Relaxed structures: W2CoPtP2

Biaxial strain was applied to W2CoPtP2 in the (001) plane. Positive strain is tensile. Indices refer to the conventional cell of the ordered crystal (Pmn21). The atoms and the rest of the lattice relaxed, so that the only stress is the imposed one.

W2CoPtP2 (Pmn21), -0.5% biaxial strain in the (001) plane, relaxed in PBE (VASP):
{"group": "Pmn2_1", "cell": {"a": 3.943, "b": 5.793, "c": 7.07}, "sites": [["Co", "2a", 0, 0.1205, 0.4209], ["P", "2a", 0, 0.0125, 0.1273], ["P", "2a", 0, 0.4953, 0.3832], ["Pt", "2a", 0, 0.6182, 0.0745], ["W", "2a", 0, 0.202, 0.836], ["W", "2a", 0, 0.732, 0.6582]]}

W2CoPtP2 (Pmn21), -1% biaxial strain in the (001) plane, relaxed in PBE (VASP):
{"group": "Pmn2_1", "cell": {"a": 3.923, "b": 5.764, "c": 7.104}, "sites": [["Co", "2a", 0, 0.1204, 0.4203], ["P", "2a", 0, 0.0136, 0.127], ["P", "2a", 0, 0.4964, 0.3829], ["Pt", "2a", 0, 0.6188, 0.0748], ["W", "2a", 0, 0.203, 0.8359], ["W", "2a", 0, 0.7316, 0.659]]}

W2CoPtP2 (Pmn21), -1.5% biaxial strain in the (001) plane, relaxed in PBE (VASP):
{"group": "Pmn2_1", "cell": {"a": 3.903, "b": 5.734, "c": 7.139}, "sites": [["Co", "2a", 0, 0.1203, 0.4197], ["P", "2a", 0, 0.0147, 0.1268], ["P", "2a", 0, 0.4975, 0.3827], ["Pt", "2a", 0, 0.6194, 0.0751], ["W", "2a", 0, 0.2039, 0.8359], ["W", "2a", 0, 0.7312, 0.6599]]}

W2CoPtP2 (Pmn21), -1.5% biaxial strain in the (001) plane, other dimensions held, relaxed in PBE (VASP):
{"group": "Pmn2_1", "cell": {"a": 3.903, "b": 5.734, "c": 7.038}, "sites": [["Co", "2a", 0, 0.1188, 0.4219], ["P", "2a", 0, 0.013, 0.1269], ["P", "2a", 0, 0.4955, 0.3828], ["Pt", "2a", 0, 0.6176, 0.0736], ["W", "2a", 0, 0.2034, 0.8345], ["W", "2a", 0, 0.7313, 0.6603]]}
